Relaxed structures: InAlS2

The crystal structure of InAlS2 was changed from I4/mcm to I-42d, Pnma, Ima2 or C2/m. The composition was held, and the atoms and the lattice relaxed within each structure's symmetry.

InAlS2 (I4/mcm), relaxed in r2SCAN+rVV10 (VASP):
{"group": "I4/mcm", "cell": {"a": 7.841, "c": 5.812}, "sites": [["Al", "4b", 0, 0.5, 0.25], ["In", "4c", 0, 0, 0], ["S", "8h", 0.1552, 0.3448, 0.5]]}

InAlS2 (I4/mcm), relaxed in rev-vdW-DF2 (VASP):
{"group": "I4/mcm", "cell": {"a": 7.883, "c": 5.88}, "sites": [["Al", "4b", 0, 0.5, 0.25], ["In", "4c", 0, 0, 0], ["S", "8h", 0.1553, 0.3447, 0.5]]}

InAlS2 (I-42d), unstable to distortion according to a learned potential, relaxed in r2SCAN+rVV10 (VASP):
{"group": "I-42d", "cell": {"a": 6.875, "c": 8.174}, "sites": [["Al", "4b", 0, 0, 0.5], ["In", "4a", 0, 0, 0], ["S", "8d", 0.1516, 0.25, 0.625]]}

InAlS2 (I-42d), unstable to distortion according to a learned potential, relaxed in rev-vdW-DF2 (VASP):
{"group": "I-42d", "cell": {"a": 6.923, "c": 8.139}, "sites": [["Al", "4b", 0, 0, 0.5], ["In", "4a", 0, 0, 0], ["S", "8d", 0.1532, 0.25, 0.625]]}

InAlS2 (Pnma), relaxed in rev-vdW-DF2 (VASP):
{"group": "Pnma", "cell": {"a": 7.858, "b": 3.715, "c": 13.086}, "sites": [["Al", "4c", 0.0014, 0.25, 0.4023], ["In", "4c", 0.0595, 0.25, 0.8604], ["S", "4c", 0.1423, 0.25, 0.2597], ["S", "4c", 0.1605, 0.25, 0.5544]]}

InAlS2 (Ima2), relaxed in rev-vdW-DF2 (VASP):
{"group": "Ima2", "cell": {"a": 6.838, "b": 9.097, "c": 6.12}, "sites": [["Al", "4b", 0.25, 0.1297, 0.0534], ["In", "4b", 0.25, 0.6623, 0.0046], ["S", "4a", 0, 0, 0.2057], ["S", "4b", 0.25, 0.1383, 0.6885]]}

InAlS2 (C2/m), relaxed in r2SCAN+rVV10 (VASP):
{"group": "C2/m", "cell": {"a": 10.404, "b": 5.775, "c": 6.606, "beta": 92.87}, "sites": [["Al", "4g", 0, 0.2536, 0], ["In", "4i", 0.2316, 0, 0.5502], ["S", "4i", 0.0075, 0, 0.7415], ["S", "4i", 0.1648, 0.5, 0.0395]]}

InAlS2 (C2/m), relaxed in rev-vdW-DF2 (VASP):
{"group": "C2/m", "cell": {"a": 10.352, "b": 5.876, "c": 6.638, "beta": 92.2}, "sites": [["Al", "4g", 0, 0.2534, 0], ["In", "4i", 0.2347, 0, 0.5551], ["S", "4i", 0.0036, 0, 0.7415], ["S", "4i", 0.1665, 0.5, 0.0274]]}
